Computed properties of GaAl2Se3 (C2/m)

This crystal was modelled from GaAl2Te3 (C2/m) by replacing Te by Se.

How was it computed?
HSE06+D3: hybrid DFT (VASP), gave the structure
r2SCAN+D3(BJ): meta-GGA DFT (VASP), relaxed for itself
SevenNet-0+D3(BJ): machine-learned potential, relaxed for itself

Computing times, on virtual CPUs of a shared Intel Xeon server
Method | k-points | One run
HSE06+D3 (VASP) | 4×4×2 | not given
r2SCAN+D3(BJ) (VASP) | 6×6×3 | not given
r2SCAN (GPAW) | 6×6×3 | 5.4 min on 6 CPUs
r2SCAN-L (VASP) | 6×6×3 | not given
r2SCANh (VASP) | 4×4×2 | not given
SevenNet-0+D3(BJ) | n/a | under 1 s on 1 CPU
One run is the wall time to compute the 12-atom cell from scratch, at fixed geometry with those k-points, plus any analysis of its bands, orbitals and charges, which differs between methods. Semilocal runs correct the energies, forces and stresses of HSE06+D3 (VASP) for a coarse k-mesh, and a single run's time leaves them out.

HSE06+D3 (VASP): In tests on layered crystals, this functional mostly had a layer's own lattice within 1%, but put the layers 2 to 3% too far apart. The HSE06+D3 k-mesh is coarse, which can put its gap about 0.05 eV off.

Where are the atoms?
The crystal is monoclinic (C2/m). Its primitive cell in fractional coordinates:
a, b, c = 3.744, 8.771, 9.946 Å; α, β, γ = 105.75°, 90°, 102.32°
Al 0.863 0.726 0.5701
Al 0.137 0.274 0.4299
Al 0.5696 0.1392 0.0903
Al 0.4304 0.8608 0.9097
Ga 0.7537 0.5074 0.6882
Ga 0.2463 0.4926 0.3118
Se 0.8433 0.6866 0.9334
Se 0.1567 0.3134 0.0666
Se 0.8421 0.6842 0.3208
Se 0.1579 0.3158 0.6792
Se 0.5495 0.099 0.3291
Se 0.4505 0.901 0.6709

What is known of its stability?
At 0 K, SevenNet-0+D3(BJ) finds no imaginary vibration in a supercell of 24 atoms.

What does the calculation predict?
Method | Band gap (eV) | Formation energy (eV/atom) | Volume per atom (Å³) | Bulk modulus (GPa)
HSE06+D3 | 2.55 | n/a | 25.54 | n/a
r2SCAN+D3(BJ) | 2.10 | −0.763 | 24.97 | n/a
SevenNet-0+D3(BJ) | n/a | −0.633 | 24.24 | 22

In HSE06+D3 the gap is indirect; the valence edge is mainly Se p.